Relaxed structures: Co3PdSi4

One point defect at a time was put into Co3PdSi4: Si vacancy (next to 6 Co, 1 Pd and 6 Si); Pd-on-Si antisite (next to 6 Co, 1 Pd and 6 Si). The perfect cell has 32 atoms. Its lattice was held, and the atoms relaxed.

A neutral Si vacancy (next to 6 Co, 1 Pd and 6 Si) in Co3PdSi4 (R3), 32-atom cell, relaxed in PBEsol (VASP):
{"group": "R3", "cell": {"a": 12.648, "c": 7.874}, "sites": [["Co", "9b", 0.0136, 0.6325, 0.8866], ["Co", "9b", 0.0167, 0.1374, 0.8922], ["Co", "9b", 0.0331, 0.2118, 0.2195], ["Co", "9b", 0.1738, 0.4592, 0.2096], ["Pd", "3a", 0, 0, 0.3646], ["Pd", "9b", 0.0002, 0.5014, 0.3555], ["Si", "9b", 0.0026, 0.5027, 0.6686], ["Si", "9b", 0.0485, 0.8498, 0.4435], ["Si", "9b", 0.0519, 0.3518, 0.4394], ["Si", "9b", 0.1319, 0.1158, 0.1084], ["Si", "9b", 0.163, 0.6998, 0.4324]]}
